Monoclinic InAl5N3As3 from first principles

The starting structure is that of AlN (P6_3mc), with 1/6 of the Al replaced by In and 1/2 of the N replaced by As in one ordered arrangement.

How was it computed?
We optimised the atoms and lattice with plane-wave r2SCAN in our DFT code, keeping the symmetry. For comparison we relaxed it with PBEsol (our DFT code) and the machine-learned potential SevenNet-0.

Computing times, on virtual CPUs of a shared AMD EPYC server
Method | k-points | One run
r2SCAN (our DFT code) | 10×10×4 | 2 min on 2 CPUs
r2SCAN (VASP) | 10×10×4 | not given
PBEsol (our DFT code) | 10×10×4 | 2.2 min on 1 CPU
r2SCAN+SOC (our DFT code) | 10×10×4 | 2.8 min on 4 CPUs
HSE06 (VASP) | 4×4×2 | not given
SevenNet-0 | n/a | under 1 s on 1 CPU
One run is the wall time to compute the 12-atom cell from scratch, at fixed geometry with those k-points, plus any analysis of its bands, orbitals and charges, which differs between methods. Semilocal runs correct the energies, forces and stresses of HSE06 (VASP) for a coarse k-mesh, and a single run's time leaves them out.

The density of states is a broadened average over interpolated bands, and can be 20% or more from the value at the Fermi level itself.

Where are the atoms?
The crystal is monoclinic (Cm). Its primitive cell in extended XYZ format, in Å:
12
Lattice="0 -3.6277 0 6.6585 1.8139 -0.0028 -2.1515 0 8.2936" pbc="T T T"
N 5.313 0 1.867
N 4.494 0 7.177
N 1.693 -1.814 7.338
Al 5.237 -1.814 2.797
Al 1.956 0 3.813
Al -0.17 -1.814 6.454
Al 3.555 -1.814 6.656
Al 0.175 -1.814 0.755
As 3.331 -1.814 4.252
As -0.107 0 4.918
As 1.506 0 1.449
In 3.771 0 0.277

In has 1 As at 2.55 and 3 N at 2.19 to 2.22 Å.

What does the calculation predict?
Formation energy (eV/atom): r2SCAN gives −0.594, PBEsol gives −0.463, SevenNet-0 gives −0.456
Bulk modulus (GPa): SevenNet-0 gives 87
Density of states within 0.4 eV of E_F (states/eV per atom): PBEsol gives 0.07

What is known of its stability?
At 0 K, SevenNet-0 finds no imaginary vibration in a supercell of 48 atoms.